Relaxed structures: Zr4Au4AlGa3

In Zr4Au4AlGa3, a fraction x of the Au atoms was replaced by Cu. Every composition used one cell of 12 atoms with 4 of these sites, and the atoms and the lattice relaxed.

Zr4Au4AlGa3 (P-43m), relaxed in r2SCAN:
{"group": "P-43m", "cell": {"a": 6.271}, "sites": [["Al", "1b", 0.5, 0.5, 0.5], ["Au", "4e", 0.2518, 0.2518, 0.2518], ["Ga", "3d", 0, 0, 0.5], ["Zr", "1a", 0, 0, 0], ["Zr", "3c", 0, 0.5, 0.5]]}

Zr4CuAu3AlGa3 (R3m), relaxed in PBEsol:
{"group": "R3m", "cell": {"a": 8.712, "c": 10.671}, "sites": [["Al", "3a", 0, 0, 0.4983], ["Au", "9b", 0.0019, 0.501, 0.2493], ["Cu", "3a", 0, 0, 0.2508], ["Ga", "9b", 0.17, 0.3401, 0.8348], ["Zr", "3a", 0, 0, 0.0077], ["Zr", "9b", 0.0112, 0.5056, 0.997]]}

Zr4CuAu3AlGa3 (R3m), relaxed in r2SCAN+SOC:
{"group": "R3m", "cell": {"a": 8.759, "c": 10.731}, "sites": [["Al", "3a", 0, 0, 0.4991], ["Au", "9b", 0.0023, 0.5011, 0.2493], ["Cu", "3a", 0, 0, 0.251], ["Ga", "9b", 0.1696, 0.3392, 0.8345], ["Zr", "3a", 0, 0, 0.0073], ["Zr", "9b", 0.011, 0.5055, 0.9971]]}

Zr4Cu2Au2AlGa3 (Cmm2), relaxed in PBEsol:
{"group": "Cmm2", "cell": {"a": 8.564, "b": 8.567, "c": 6.147}, "sites": [["Al", "2b", 0, 0.5, 0.5045], ["Au", "4e", 0, 0.2512, 0.2516], ["Cu", "4d", 0.249, 0.5, 0.7494], ["Ga", "2a", 0, 0, 0.511], ["Ga", "4c", 0.25, 0.25, 0.99], ["Zr", "2a", 0, 0, 0.9839], ["Zr", "2b", 0, 0.5, 0.9833], ["Zr", "4c", 0.25, 0.25, 0.5177]]}

Zr4Cu2Au2AlGa3 (Cmm2), relaxed in r2SCAN+SOC:
{"group": "Cmm2", "cell": {"a": 8.625, "b": 8.625, "c": 6.171}, "sites": [["Al", "2b", 0, 0.5, 0.503], ["Au", "4e", 0, 0.2515, 0.2519], ["Cu", "4d", 0.2489, 0.5, 0.7492], ["Ga", "2a", 0, 0, 0.5097], ["Ga", "4c", 0.25, 0.25, 0.9913], ["Zr", "2a", 0, 0, 0.9848], ["Zr", "2b", 0, 0.5, 0.9837], ["Zr", "4c", 0.25, 0.25, 0.5171]]}

Zr4Cu3AuAlGa3 (R3m), relaxed in PBEsol:
{"group": "R3m", "cell": {"a": 8.499, "c": 10.414}, "sites": [["Al", "3a", 0, 0, 0.5018], ["Au", "3a", 0, 0, 0.2511], ["Cu", "9b", 0.001, 0.5005, 0.2499], ["Ga", "9b", 0.0062, 0.5031, 0.4986], ["Zr", "3a", 0, 0, 0.9917], ["Zr", "9b", 0.1725, 0.3451, 0.3366]]}

Zr4Cu3AuAlGa3 (R3m), relaxed in r2SCAN+SOC:
{"group": "R3m", "cell": {"a": 8.554, "c": 10.479}, "sites": [["Al", "3a", 0, 0, 0.5014], ["Au", "3a", 0, 0, 0.2515], ["Cu", "9b", 0.0013, 0.5006, 0.2498], ["Ga", "9b", 0.0058, 0.5029, 0.4988], ["Zr", "3a", 0, 0, 0.9922], ["Zr", "9b", 0.1723, 0.3447, 0.3364]]}

Zr4Cu4AlGa3 (P-43m), relaxed in PBEsol:
{"group": "P-43m", "cell": {"a": 5.928}, "sites": [["Al", "1b", 0.5, 0.5, 0.5], ["Cu", "4e", 0.2505, 0.2505, 0.2505], ["Ga", "3d", 0, 0, 0.5], ["Zr", "1a", 0, 0, 0], ["Zr", "3c", 0, 0.5, 0.5]]}

Zr4Cu4AlGa3 (P-43m), relaxed in r2SCAN+SOC:
{"group": "P-43m", "cell": {"a": 5.97}, "sites": [["Al", "1b", 0.5, 0.5, 0.5], ["Cu", "4e", 0.2508, 0.2508, 0.2508], ["Ga", "3d", 0, 0, 0.5], ["Zr", "1a", 0, 0, 0], ["Zr", "3c", 0, 0.5, 0.5]]}
